Relaxed structures: CaNi2

One point defect at a time was put into CaNi2: Ni-on-Ca antisite; C interstitial. The perfect cell has 36 atoms. Its lattice was held, and the atoms relaxed.

CaNi2 (P63/mmc), relaxed in PBEsol:
{"group": "P6_3/mmc", "cell": {"a": 4.988, "c": 8.234}, "sites": [["Ca", "4f", "1/3", "2/3", 0.5645], ["Ni", "2a", 0, 0, 0], ["Ni", "6h", 0.1648, 0.3296, 0.25]]}

A neutral Ni-on-Ca antisite in CaNi2 (P63/mmc), 36-atom cell, spin-polarized, relaxed in PBEsol:
{"group": "P31m", "cell": {"a": 8.639, "c": 8.234}, "sites": [["Ca", "1a", 0, 0, 0.4077], ["Ca", "2b", "1/3", "2/3", 0.0642], ["Ca", "2b", "1/3", "2/3", 0.4362], ["Ca", "3c", 0, 0.3207, 0.9438], ["Ca", "3c", 0, 0.3297, 0.5674], ["Ni", "1a", 0, 0, 0.0225], ["Ni", "3c", 0, 0.5038, 0.2518], ["Ni", "3c", 0, 0.6682, 0.5018], ["Ni", "3c", 0, 0.6738, 0.0026], ["Ni", "3c", 0, 0.8335, 0.7573], ["Ni", "6d", 0.1629, 0.8341, 0.247], ["Ni", "6d", 0.1639, 0.6656, 0.7521]]}

A neutral C interstitial in CaNi2 (P63/mmc), 36-atom cell, relaxed in PBEsol:
{"group": "P31m", "cell": {"a": 8.639, "c": 8.234}, "sites": [["C", "1a", 0, 0, 0.254], ["Ca", "1a", 0, 0, 0.5684], ["Ca", "1a", 0, 0, 0.9396], ["Ca", "2b", "1/3", "2/3", 0.5696], ["Ca", "2b", "1/3", "2/3", 0.9383], ["Ca", "3c", 0, 0.671, 0.0678], ["Ca", "3c", 0, 0.671, 0.44], ["Ni", "3c", 0, 0.2023, 0.2539], ["Ni", "3c", 0, 0.3419, 0.0002], ["Ni", "3c", 0, 0.3419, 0.5077], ["Ni", "3c", 0, 0.5014, 0.7539], ["Ni", "6d", 0.1634, 0.333, 0.7539], ["Ni", "6d", 0.1672, 0.5115, 0.2539]]}
